Relaxed structures: SnGe3C2

In SnGe3C2 at 5 GPa, every Sn atom was replaced by Cd or Pb. Each began in the structure of SnGe3C2, and the atoms and the lattice relaxed at 5 GPa within its symmetry.

SnGe3C2 (P3m1), at 5 GPa, relaxed in WC (GPAW):
{"group": "P3m1", "cell": {"a": 3.536, "c": 8.959}, "sites": [["C", "1b", "1/3", "2/3", 0.2415], ["C", "1c", "2/3", "1/3", 0.6819], ["Ge", "1a", 0, 0, 0.3061], ["Ge", "1b", "1/3", "2/3", 0.0213], ["Ge", "1c", "2/3", "1/3", 0.9005], ["Sn", "1a", 0, 0, 0.5987]]}

SnGe3C2 (P3m1), at 5 GPa, relaxed in SOGGA (VASP):
{"group": "P3m1", "cell": {"a": 3.504, "c": 8.951}, "sites": [["C", "1b", "1/3", "2/3", 0.2409], ["C", "1c", "2/3", "1/3", 0.6834], ["Ge", "1a", 0, 0, 0.3058], ["Ge", "1b", "1/3", "2/3", 0.0225], ["Ge", "1c", "2/3", "1/3", 0.8994], ["Sn", "1a", 0, 0, 0.598]]}

SnGe3C2 (P3m1), at 5 GPa, relaxed in r2SCAN+SOC (our DFT code):
{"group": "P3m1", "cell": {"a": 3.551, "c": 8.922}, "sites": [["C", "1b", "1/3", "2/3", 0.2395], ["C", "1c", "2/3", "1/3", 0.6836], ["Ge", "1a", 0, 0, 0.3052], ["Ge", "1b", "1/3", "2/3", 0.0191], ["Ge", "1c", "2/3", "1/3", 0.9025], ["Sn", "1a", 0, 0, 0.6]]}

SnGe3C2 (P3m1), at 5 GPa, relaxed in HISS (our DFT code):
{"group": "P3m1", "cell": {"a": 3.525, "c": 8.842}, "sites": [["C", "1b", "1/3", "2/3", 0.2395], ["C", "1c", "2/3", "1/3", 0.6827], ["Ge", "1a", 0, 0, 0.3059], ["Ge", "1b", "1/3", "2/3", 0.0181], ["Ge", "1c", "2/3", "1/3", 0.9027], ["Sn", "1a", 0, 0, 0.6012]]}

SnGe3C2 (P3m1), at 5 GPa, relaxed in LDA (CP2K):
{"group": "P3m1", "cell": {"a": 3.48, "c": 8.803}, "sites": [["C", "1b", "1/3", "2/3", 0.2395], ["C", "1c", "2/3", "1/3", 0.6829], ["Ge", "1a", 0, 0, 0.3071], ["Ge", "1b", "1/3", "2/3", 0.0191], ["Ge", "1c", "2/3", "1/3", 0.9019], ["Sn", "1a", 0, 0, 0.5995]]}

CdGe3C2 (P3m1), at 5 GPa, relaxed in r2SCAN (our DFT code):
{"group": "P3m1", "cell": {"a": 3.415, "c": 9.458}, "sites": [["C", "1b", "1/3", "2/3", 0.2346], ["C", "1c", "2/3", "1/3", 0.6977], ["Cd", "1a", 0, 0, 0.5847], ["Ge", "1a", 0, 0, 0.3106], ["Ge", "1b", "1/3", "2/3", 0.0329], ["Ge", "1c", "2/3", "1/3", 0.8895]]}

CdGe3C2 (P3m1), at 5 GPa, relaxed in PBEsol (our DFT code):
{"group": "P3m1", "cell": {"a": 3.372, "c": 9.492}, "sites": [["C", "1b", "1/3", "2/3", 0.237], ["C", "1c", "2/3", "1/3", 0.6946], ["Cd", "1a", 0, 0, 0.5835], ["Ge", "1a", 0, 0, 0.3126], ["Ge", "1b", "1/3", "2/3", 0.0358], ["Ge", "1c", "2/3", "1/3", 0.8865]]}

CdGe3C2 (P3m1), at 5 GPa, relaxed in WC (GPAW):
{"group": "P3m1", "cell": {"a": 3.381, "c": 9.512}, "sites": [["C", "1b", "1/3", "2/3", 0.238], ["C", "1c", "2/3", "1/3", 0.6929], ["Cd", "1a", 0, 0, 0.5834], ["Ge", "1a", 0, 0, 0.3135], ["Ge", "1b", "1/3", "2/3", 0.0359], ["Ge", "1c", "2/3", "1/3", 0.8863]]}

CdGe3C2 (P3m1), at 5 GPa, relaxed in HSE06 (our DFT code):
{"group": "P3m1", "cell": {"a": 3.41, "c": 9.482}, "sites": [["C", "1b", "1/3", "2/3", 0.2344], ["C", "1c", "2/3", "1/3", 0.699], ["Cd", "1a", 0, 0, 0.5843], ["Ge", "1a", 0, 0, 0.3099], ["Ge", "1b", "1/3", "2/3", 0.0338], ["Ge", "1c", "2/3", "1/3", 0.8886]]}

CdGe3C2 (P3m1), at 5 GPa, relaxed in HISS (our DFT code):
{"group": "P3m1", "cell": {"a": 3.396, "c": 9.426}, "sites": [["C", "1b", "1/3", "2/3", 0.2336], ["C", "1c", "2/3", "1/3", 0.7003], ["Cd", "1a", 0, 0, 0.5842], ["Ge", "1a", 0, 0, 0.3093], ["Ge", "1b", "1/3", "2/3", 0.0332], ["Ge", "1c", "2/3", "1/3", 0.8895]]}

CdGe3C2 (P3m1), at 5 GPa, relaxed in LDA (CP2K):
{"group": "P3m1", "cell": {"a": 3.342, "c": 9.373}, "sites": [["C", "1b", "1/3", "2/3", 0.2353], ["C", "1c", "2/3", "1/3", 0.6977], ["Cd", "1a", 0, 0, 0.5823], ["Ge", "1a", 0, 0, 0.311], ["Ge", "1b", "1/3", "2/3", 0.0342], ["Ge", "1c", "2/3", "1/3", 0.8895]]}

PbGe3C2 (P3m1), at 5 GPa, relaxed in r2SCAN (our DFT code):
{"group": "P3m1", "cell": {"a": 3.608, "c": 9.043}, "sites": [["C", "1b", "1/3", "2/3", 0.2367], ["C", "1c", "2/3", "1/3", 0.693], ["Ge", "1a", 0, 0, 0.2987], ["Ge", "1b", "1/3", "2/3", 0.0185], ["Ge", "1c", "2/3", "1/3", 0.9059], ["Pb", "1a", 0, 0, 0.5973]]}

PbGe3C2 (P3m1), at 5 GPa, relaxed in PBEsol (our DFT code):
{"group": "P3m1", "cell": {"a": 3.588, "c": 9.047}, "sites": [["C", "1b", "1/3", "2/3", 0.2382], ["C", "1c", "2/3", "1/3", 0.6921], ["Ge", "1a", 0, 0, 0.2985], ["Ge", "1b", "1/3", "2/3", 0.0208], ["Ge", "1c", "2/3", "1/3", 0.9044], ["Pb", "1a", 0, 0, 0.596]]}

PbGe3C2 (P3m1), at 5 GPa, relaxed in WC (GPAW):
{"group": "P3m1", "cell": {"a": 3.594, "c": 9.062}, "sites": [["C", "1b", "1/3", "2/3", 0.2392], ["C", "1c", "2/3", "1/3", 0.6907], ["Ge", "1a", 0, 0, 0.2993], ["Ge", "1b", "1/3", "2/3", 0.021], ["Ge", "1c", "2/3", "1/3", 0.9041], ["Pb", "1a", 0, 0, 0.5957]]}

PbGe3C2 (P3m1), at 5 GPa, relaxed in SOGGA (VASP):
{"group": "P3m1", "cell": {"a": 3.569, "c": 9.025}, "sites": [["C", "1b", "1/3", "2/3", 0.239], ["C", "1c", "2/3", "1/3", 0.692], ["Ge", "1a", 0, 0, 0.2982], ["Ge", "1b", "1/3", "2/3", 0.0217], ["Ge", "1c", "2/3", "1/3", 0.9038], ["Pb", "1a", 0, 0, 0.5953]]}

PbGe3C2 (P3m1), at 5 GPa, relaxed in r2SCAN+SOC (our DFT code):
{"group": "P3m1", "cell": {"a": 3.605, "c": 9.031}, "sites": [["C", "1b", "1/3", "2/3", 0.237], ["C", "1c", "2/3", "1/3", 0.6924], ["Ge", "1a", 0, 0, 0.2991], ["Ge", "1b", "1/3", "2/3", 0.0185], ["Ge", "1c", "2/3", "1/3", 0.9058], ["Pb", "1a", 0, 0, 0.5971]]}

PbGe3C2 (P3m1), at 5 GPa, relaxed in HSE06 (our DFT code):
{"group": "P3m1", "cell": {"a": 3.597, "c": 9.021}, "sites": [["C", "1b", "1/3", "2/3", 0.2379], ["C", "1c", "2/3", "1/3", 0.6911], ["Ge", "1a", 0, 0, 0.2992], ["Ge", "1b", "1/3", "2/3", 0.0194], ["Ge", "1c", "2/3", "1/3", 0.9048], ["Pb", "1a", 0, 0, 0.5975]]}

PbGe3C2 (P3m1), at 5 GPa, relaxed in HISS (our DFT code):
{"group": "P3m1", "cell": {"a": 3.574, "c": 8.946}, "sites": [["C", "1b", "1/3", "2/3", 0.2371], ["C", "1c", "2/3", "1/3", 0.6905], ["Ge", "1a", 0, 0, 0.3005], ["Ge", "1b", "1/3", "2/3", 0.0176], ["Ge", "1c", "2/3", "1/3", 0.9057], ["Pb", "1a", 0, 0, 0.5985]]}

PbGe3C2 (P3m1), at 5 GPa, relaxed in LDA (CP2K):
{"group": "P3m1", "cell": {"a": 3.534, "c": 8.855}, "sites": [["C", "1b", "1/3", "2/3", 0.2378], ["C", "1c", "2/3", "1/3", 0.6896], ["Ge", "1a", 0, 0, 0.3016], ["Ge", "1b", "1/3", "2/3", 0.0183], ["Ge", "1c", "2/3", "1/3", 0.9052], ["Pb", "1a", 0, 0, 0.5975]]}
